Relaxed structures: Sr3HfTi2O9

Biaxial strain was applied to Sr3HfTi2O9 in the (110) plane. Positive strain is tensile. The atoms and the rest of the lattice relaxed, so that the only stress is the imposed one.

Sr3HfTi2O9 (P4/mmm), -1.6% biaxial strain in the (110) plane, relaxed in r2SCAN (VASP):
{"group": "Cmmm", "cell": {"a": 5.558, "b": 5.708, "c": 11.702}, "sites": [["Hf", "2c", 0, 0.5, 0.5], ["O", "2b", 0, 0.5, 0], ["O", "4f", 0.25, 0.25, 0.5], ["O", "4l", 0, 0.5, 0.3251], ["O", "8m", 0.25, 0.25, 0.163], ["Sr", "2a", 0, 0, 0], ["Sr", "4k", 0, 0, 0.3237], ["Ti", "4l", 0, 0.5, 0.1632]]}

Sr3HfTi2O9 (P4/mmm), -1.6% biaxial strain in the (110) plane, relaxed in PBEsol (VASP):
{"group": "Cmmm", "cell": {"a": 5.54, "b": 5.691, "c": 11.655}, "sites": [["Hf", "2c", 0, 0.5, 0.5], ["O", "2b", 0, 0.5, 0], ["O", "4f", 0.25, 0.25, 0.5], ["O", "4l", 0, 0.5, 0.3248], ["O", "8m", 0.25, 0.25, 0.1628], ["Sr", "2a", 0, 0, 0], ["Sr", "4k", 0, 0, 0.3232], ["Ti", "4l", 0, 0.5, 0.163]]}

Sr3HfTi2O9 (P4/mmm), -0.8% biaxial strain in the (110) plane, relaxed in r2SCAN (VASP):
{"group": "Cmmm", "cell": {"a": 5.603, "b": 5.678, "c": 11.797}, "sites": [["Hf", "2c", 0, 0.5, 0.5], ["O", "2b", 0, 0.5, 0], ["O", "4f", 0.25, 0.25, 0.5], ["O", "4l", 0, 0.5, 0.325], ["O", "8m", 0.25, 0.25, 0.163], ["Sr", "2a", 0, 0, 0], ["Sr", "4k", 0, 0, 0.3235], ["Ti", "4l", 0, 0.5, 0.1632]]}

Sr3HfTi2O9 (P4/mmm), -0.8% biaxial strain in the (110) plane, relaxed in PBEsol (VASP):
{"group": "Cmmm", "cell": {"a": 5.585, "b": 5.66, "c": 11.75}, "sites": [["Hf", "2c", 0, 0.5, 0.5], ["O", "2b", 0, 0.5, 0], ["O", "4f", 0.25, 0.25, 0.5], ["O", "4l", 0, 0.5, 0.3248], ["O", "8m", 0.25, 0.25, 0.1628], ["Sr", "2a", 0, 0, 0], ["Sr", "4k", 0, 0, 0.3231], ["Ti", "4l", 0, 0.5, 0.163]]}

Sr3HfTi2O9 (P4/mmm), +0.8% biaxial strain in the (110) plane, relaxed in r2SCAN (VASP):
{"group": "Cmmm", "cell": {"a": 5.62, "b": 5.694, "c": 11.987}, "sites": [["Hf", "2c", 0, 0.5, 0.5], ["O", "2b", 0, 0.5, 0], ["O", "4f", 0.25, 0.25, 0.5], ["O", "4l", 0, 0.5, 0.3249], ["O", "8m", 0.25, 0.25, 0.163], ["Sr", "2a", 0, 0, 0], ["Sr", "4k", 0, 0, 0.3231], ["Ti", "4l", 0, 0.5, 0.1632]]}

Sr3HfTi2O9 (P4/mmm), +0.8% biaxial strain in the (110) plane, relaxed in PBEsol (VASP):
{"group": "Cmmm", "cell": {"a": 5.6, "b": 5.675, "c": 11.939}, "sites": [["Hf", "2c", 0, 0.5, 0.5], ["O", "2b", 0, 0.5, 0], ["O", "4f", 0.25, 0.25, 0.5], ["O", "4l", 0, 0.5, 0.3247], ["O", "8m", 0.25, 0.25, 0.1628], ["Sr", "2a", 0, 0, 0], ["Sr", "4k", 0, 0, 0.3226], ["Ti", "4l", 0, 0.5, 0.1631]]}

Sr3HfTi2O9 (P4/mmm), +1.6% biaxial strain in the (110) plane, relaxed in r2SCAN (VASP):
{"group": "Cmmm", "cell": {"a": 5.592, "b": 5.739, "c": 12.082}, "sites": [["Hf", "2c", 0, 0.5, 0.5], ["O", "2b", 0, 0.5, 0], ["O", "4f", 0.25, 0.25, 0.5], ["O", "4l", 0, 0.5, 0.3249], ["O", "8m", 0.25, 0.25, 0.163], ["Sr", "2a", 0, 0, 0], ["Sr", "4k", 0, 0, 0.3229], ["Ti", "4l", 0, 0.5, 0.1633]]}

Sr3HfTi2O9 (P4/mmm), +1.6% biaxial strain in the (110) plane, relaxed in PBEsol (VASP):
{"group": "Cmmm", "cell": {"a": 5.571, "b": 5.72, "c": 12.034}, "sites": [["Hf", "2c", 0, 0.5, 0.5], ["O", "2b", 0, 0.5, 0], ["O", "4f", 0.25, 0.25, 0.5], ["O", "4l", 0, 0.5, 0.3247], ["O", "8m", 0.25, 0.25, 0.1628], ["Sr", "2a", 0, 0, 0], ["Sr", "4k", 0, 0, 0.3224], ["Ti", "4l", 0, 0.5, 0.1631]]}

Sr3HfTi2O9 (P4/mmm), +1.6% biaxial strain in the (110) plane, other dimensions held, relaxed in r2SCAN (VASP):
{"group": "Cmmm", "cell": {"a": 5.649, "b": 5.739, "c": 12.082}, "sites": [["Hf", "2c", 0, 0.5, 0.5], ["O", "2b", 0, 0.5, 0], ["O", "4f", 0.25, 0.25, 0.5], ["O", "4l", 0, 0.5, 0.3248], ["O", "8m", 0.25, 0.25, 0.163], ["Sr", "2a", 0, 0, 0], ["Sr", "4k", 0, 0, 0.3227], ["Ti", "4l", 0, 0.5, 0.1633]]}

Sr3HfTi2O9 (P4/mmm), +1.6% biaxial strain in the (110) plane, other dimensions held, relaxed in PBEsol (VASP):
{"group": "Cmmm", "cell": {"a": 5.63, "b": 5.72, "c": 12.034}, "sites": [["Hf", "2c", 0, 0.5, 0.5], ["O", "2b", 0, 0.5, 0], ["O", "4f", 0.25, 0.25, 0.5], ["O", "4l", 0, 0.5, 0.3246], ["O", "8m", 0.25, 0.25, 0.1628], ["Sr", "2a", 0, 0, 0], ["Sr", "4k", 0, 0, 0.3222], ["Ti", "4l", 0, 0.5, 0.1631]]}
